Relaxed structures: H2Pb3O3I2

One point defect at a time was put into H2Pb3O3I2: H vacancy; I vacancy (1-fold site). The perfect cell has 40 atoms. Its lattice was held, and the atoms relaxed.

H2Pb3O3I2 (P-1), relaxed in r2SCAN:
{"group": "P-1", "cell": {"a": 6.028, "b": 7.447, "c": 12.37, "alpha": 105.22, "beta": 90.0, "gamma": 113.87}, "sites": [["H", "2i", 0.2662, 0.9292, 0.7017], ["H", "2i", 0.3368, 0.0708, 0.2983], ["I", "2i", 0.1551, 0.31, 0.5945], ["I", "2i", 0.2876, 0.5753, 0.1331], ["O", "2i", 0.167, 0.8578, 0.7514], ["O", "2i", 0.2485, 0, 0], ["O", "2i", 0.3091, 0.1423, 0.2486], ["Pb", "2i", 0.0617, 0.1233, 0.8893], ["Pb", "2i", 0.202, 0.404, 0.351], ["Pb", "2i", 0.382, 0.764, 0.8864]]}

H2Pb3O3I2 (P-1), relaxed in PBEsol:
{"group": "P-1", "cell": {"a": 5.993, "b": 7.243, "c": 12.12, "alpha": 104.25, "beta": 90.0, "gamma": 114.44}, "sites": [["H", "2i", 0.2706, 0.9419, 0.6975], ["H", "2i", 0.3287, 0.0581, 0.3025], ["I", "2i", 0.1542, 0.3085, 0.6022], ["I", "2i", 0.2869, 0.5737, 0.1319], ["O", "2i", 0.1697, 0.863, 0.7481], ["O", "2i", 0.2489, 0, 0], ["O", "2i", 0.3067, 0.1369, 0.2519], ["Pb", "2i", 0.066, 0.1319, 0.8879], ["Pb", "2i", 0.2017, 0.4034, 0.354], ["Pb", "2i", 0.3804, 0.7609, 0.8844]]}

H2Pb3O3I2 (P-1), relaxed in r2SCAN+rVV10:
{"group": "P-1", "cell": {"a": 6.004, "b": 7.247, "c": 12.17, "alpha": 104.48, "beta": 90.0, "gamma": 114.47}, "sites": [["H", "2i", 0.2706, 0.9407, 0.6983], ["H", "2i", 0.3298, 0.0594, 0.3017], ["I", "2i", 0.1508, 0.3014, 0.602], ["I", "2i", 0.288, 0.5761, 0.134], ["O", "2i", 0.1701, 0.8621, 0.7476], ["O", "2i", 0.2488, 0, 0], ["O", "2i", 0.308, 0.138, 0.2524], ["Pb", "2i", 0.0655, 0.1309, 0.8884], ["Pb", "2i", 0.2011, 0.4022, 0.3551], ["Pb", "2i", 0.3805, 0.7611, 0.8842]]}

A neutral H vacancy in H2Pb3O3I2 (P-1), 40-atom cell, relaxed in r2SCAN:
39
Lattice="6.8095 3.0138 -0.0568 -6.8095 9.0413 0.0568 3.3568 -3.0138 11.8221" pbc="T T T"
O 0.045 4.581 0.017
O -0.026 10.527 0.008
O -0.022 1.503 0.062
Pb 5.596 2.973 1.328
Pb 1.209 8.961 1.308
Pb 1.19 3.026 1.398
Pb -1.137 6.141 1.362
I 3.556 6.031 1.606
I -3.396 9.013 1.597
O 0.205 7.439 2.65
O 0.029 4.576 2.941
O 0.183 10.525 2.904
O 0.125 1.356 2.985
H -0.353 9.928 3.447
H -0.623 4.18 3.531
H -0.517 1.734 3.6
Pb 1.383 6.209 4.044
Pb 1.567 -0.077 4.17
I 3.259 2.961 4.769
I -3.508 5.997 4.87
I 6.875 3.064 7.027
I 0.04 6.079 7.185
Pb 1.8 3.066 7.643
Pb 1.806 9.076 7.704
H 3.91 4.868 8.213
H 3.914 -1.186 8.342
H 3.841 1.205 8.287
H 3.92 7.271 8.297
O 3.266 4.487 8.822
O 3.237 -1.545 8.929
O 3.217 1.626 8.891
O 3.253 7.638 8.892
I -0.099 3.04 10.246
I 6.71 0.018 10.261
Pb 4.586 3.019 10.439
Pb 2.135 6.052 10.424
Pb 2.139 0.04 10.545
Pb -2.245 6.05 10.6
O 3.356 4.551 11.69

A neutral H vacancy in H2Pb3O3I2 (P-1), 40-atom cell, relaxed in PBEsol:
39
Lattice="6.5938 2.9965 -0.0086 -6.5938 8.9895 0.0086 3.3327 -2.9965 11.6647" pbc="T T T"
O 0.038 4.552 0.022
O -0.019 10.464 0.013
O -0.031 1.495 0.059
Pb 1.206 8.914 1.317
Pb 5.365 2.948 1.366
Pb 1.165 3.011 1.411
Pb -1.158 6.114 1.368
I -3.29 8.981 1.518
I 3.43 5.982 1.573
O 0.159 7.44 2.682
O 0.005 4.559 2.936
O 0.155 10.46 2.896
O 0.089 1.341 2.981
H -0.357 9.81 3.42
H -0.672 4.175 3.526
H -0.585 1.688 3.597
Pb 1.358 6.184 4.032
Pb 1.538 -0.082 4.146
I 3.202 2.952 4.627
I -3.342 5.961 4.675
I 6.681 3.046 7.041
I 0.055 6.052 7.121
Pb 1.806 3.049 7.51
Pb 1.807 9.028 7.566
H 3.865 1.2 8.141
H 3.93 4.837 8.077
H 3.945 -1.197 8.184
H 3.936 7.239 8.151
O 3.219 1.618 8.742
O 3.264 4.463 8.685
O 3.245 7.593 8.744
O 3.238 -1.533 8.77
I -0.009 3.024 10.122
I 6.579 0.021 10.178
Pb 4.572 3.003 10.309
Pb 2.122 6.017 10.268
Pb 2.127 0.044 10.378
Pb -2.046 6.019 10.404
O 3.332 4.525 11.543

A neutral H vacancy in H2Pb3O3I2 (P-1), 40-atom cell, relaxed in r2SCAN+rVV10:
39
Lattice="6.5955 3.0022 -0.0273 -6.5955 9.0067 0.0273 3.3013 -3.0022 11.6888" pbc="T T T"
O 0.041 4.561 0.024
O -0.022 10.486 0.015
O -0.021 1.497 0.053
Pb 5.37 2.965 1.343
Pb 1.184 8.927 1.337
Pb 1.17 3.017 1.408
Pb -1.158 6.111 1.371
I 3.443 6.005 1.575
I -3.281 8.986 1.559
O 0.158 7.423 2.676
O 0.014 4.555 2.95
O 0.134 10.488 2.917
O 0.089 1.362 2.989
H -0.643 4.168 3.544
H -0.41 9.891 3.453
H -0.583 1.714 3.591
Pb 1.348 6.187 4.045
Pb 1.512 -0.075 4.165
I 3.247 2.964 4.663
I -3.3 5.984 4.686
I 6.614 3.033 7.031
I -0.011 6.05 7.106
Pb 1.788 3.048 7.524
Pb 1.807 9.038 7.565
H 3.877 4.854 8.096
H 3.912 -1.196 8.2
H 3.851 1.216 8.156
H 3.904 7.238 8.174
O 3.2 1.615 8.75
O 3.223 4.475 8.699
O 3.214 -1.539 8.776
O 3.218 7.596 8.756
I -0.046 3.024 10.148
I 6.546 0.025 10.158
Pb 4.536 3.014 10.336
Pb 2.09 6.028 10.298
Pb 2.109 0.04 10.392
Pb -2.079 6.022 10.445
O 3.292 4.533 11.574

A neutral I vacancy (1-fold site) in H2Pb3O3I2 (P-1), 40-atom cell, spin-polarized, relaxed in r2SCAN:
39
Lattice="6.8095 3.0138 -0.0568 -6.8095 9.0413 0.0568 3.3568 -3.0138 11.8221" pbc="T T T"
O -0.098 1.481 0.04
O -0.057 4.541 0.013
O -0.026 7.542 0.013
O -0.074 10.553 0.042
Pb 1.153 3.015 1.33
Pb 5.52 3.011 1.332
Pb -1.234 6.032 1.333
Pb 1.198 9.041 1.327
I 3.42 6.036 1.513
O 0.077 1.426 2.888
O 0.096 4.604 2.92
O 0.138 7.468 2.935
O 0.09 10.601 2.91
H -0.544 4.185 3.509
Pb 1.865 -0.006 3.591
H -0.449 7.917 3.555
H -0.432 1.66 3.673
H -0.384 10.39 3.722
Pb 1.561 6.022 4.142
I 3.336 3.015 4.756
I -3.512 6.012 4.796
I 7.008 2.981 7.013
I 0.073 6.058 7.038
Pb 1.781 2.949 7.635
Pb 1.811 9.104 7.662
H 3.874 1.178 8.29
H 3.833 4.844 8.297
H 3.941 -1.2 8.366
H 3.904 7.224 8.372
O 3.267 -1.593 8.935
O 3.225 1.579 8.881
O 3.188 4.452 8.899
O 3.237 7.609 8.955
I 6.676 -0.01 10.207
I -0.119 3.024 10.264
Pb 2.079 -0.004 10.48
Pb 4.543 3.022 10.479
Pb 2.11 6.031 10.462
Pb -2.296 6.02 10.631

A neutral I vacancy (1-fold site) in H2Pb3O3I2 (P-1), 40-atom cell, spin-polarized, relaxed in PBEsol:
39
Lattice="6.5938 2.9965 -0.0086 -6.5938 8.9895 0.0086 3.3327 -2.9965 11.6647" pbc="T T T"
O -0.033 7.499 0.004
O -0.106 1.479 0.055
O -0.088 10.491 0.074
Pb 1.132 3.001 1.339
Pb -1.269 5.999 1.3
Pb 5.275 2.994 1.38
Pb 1.175 8.988 1.351
I 3.287 6.003 1.489
O 0.06 1.413 2.908
O 0.042 4.581 2.905
O 0.073 7.429 2.925
O 0.06 10.549 2.94
H -0.633 4.18 3.487
H -0.535 7.876 3.544
Pb 1.802 -0.01 3.64
H 6.136 1.368 3.738
H -0.489 1.641 3.683
Pb 1.491 5.992 4.117
I 3.294 3.014 4.629
I -3.321 5.96 4.6
I 6.979 2.936 6.759
I 0.074 6.052 7.033
Pb 1.774 2.966 7.482
Pb 1.908 9.013 7.538
H 3.827 1.135 8.107
H 3.806 4.859 8.143
H 4.059 -1.236 8.253
H 4.02 7.177 8.3
O 3.2 1.58 8.708
O 3.164 4.428 8.738
O 3.326 -1.582 8.8
O 3.29 7.545 8.836
I 6.552 0.015 10.087
I -0.062 2.98 10.094
Pb 2.08 -0.009 10.297
Pb 4.516 3 10.32
Pb 2.089 6 10.318
Pb -2.068 5.988 10.5
O 3.27 1.512 11.654

A neutral I vacancy (1-fold site) in H2Pb3O3I2 (P-1), 40-atom cell, spin-polarized, relaxed in r2SCAN+rVV10:
39
Lattice="6.5955 3.0022 -0.0273 -6.5955 9.0067 0.0273 3.3013 -3.0022 11.6888" pbc="T T T"
O -0.027 7.516 0.005
O -0.108 1.475 0.054
O -0.079 10.507 0.065
Pb 1.124 3.01 1.338
Pb -1.263 6.019 1.299
Pb 1.182 9.001 1.341
Pb 5.289 2.989 1.37
I 3.305 6.009 1.52
O 0.061 1.417 2.897
O 0.036 4.586 2.909
O 0.076 7.453 2.926
O 0.079 10.563 2.928
Pb 1.86 -0.003 3.542
H -0.632 4.177 3.477
H -0.531 7.901 3.53
H -0.455 1.627 3.687
H -0.396 10.378 3.749
Pb 1.467 6.002 4.139
I 3.317 3.039 4.645
I -3.294 5.965 4.641
I 6.782 2.938 6.924
I 0.012 6.057 7.058
Pb 1.761 2.942 7.494
Pb 1.857 9.056 7.546
H 3.853 1.179 8.137
H 3.796 4.828 8.163
H 3.98 -1.209 8.273
H 3.938 7.193 8.303
O 3.19 1.569 8.723
O 3.279 -1.586 8.823
O 3.138 4.437 8.754
O 3.238 7.569 8.854
I 6.51 0.008 10.093
I -0.095 2.99 10.106
Pb 2.048 -0.012 10.326
Pb 4.486 3.007 10.338
Pb 2.065 6.013 10.335
Pb -2.112 5.998 10.529
O 3.236 1.522 11.688
